Relaxed structures: HfVSe4

Biaxial strain was applied to a sheet of HfVSe4 in its plane. Positive strain is tensile. Only the atoms relaxed in the strained cells.

A sheet of HfVSe4, spin-polarized, relaxed in PBEsol (VASP):
6
Lattice="6.0986 0 0 0 3.5106 0 0 0 16.207" pbc="T T F"
Se 1.954 0 6.494
Se 5.175 1.755 6.564
V 0 0 8.103
Hf 3.049 1.755 8.103
Se 0.923 1.755 9.643
Se 4.144 0 9.713

A sheet of HfVSe4, +1% biaxial strain in its plane, spin-polarized, relaxed in PBEsol (VASP):
6
Lattice="6.1595 0 0 0 3.5457 0 0 0 16.207" pbc="T T F"
Se 1.974 0 6.51
Se 5.227 1.773 6.579
V 0 0 8.103
Hf 3.08 1.773 8.103
Se 0.932 1.773 9.628
Se 4.186 0 9.697

A sheet of HfVSe4, +2% biaxial strain in its plane, spin-polarized, relaxed in PBEsol (VASP):
6
Lattice="6.2205 0 0 0 3.5808 0 0 0 16.207" pbc="T T F"
Se 1.994 0 6.526
Se 5.279 1.79 6.594
V 0 0 8.103
Hf 3.11 1.79 8.103
Se 0.941 1.79 9.613
Se 4.227 0 9.681

A sheet of HfVSe4, +4% biaxial strain in its plane, spin-polarized, relaxed in PBEsol (VASP):
6
Lattice="6.3425 0 0 0 3.6511 0 0 0 16.207" pbc="T T F"
Se 2.033 0 6.559
Se 5.383 1.826 6.625
V 0 0 8.103
Hf 3.171 1.826 8.103
Se 4.309 0 9.648
Se 0.96 1.826 9.582
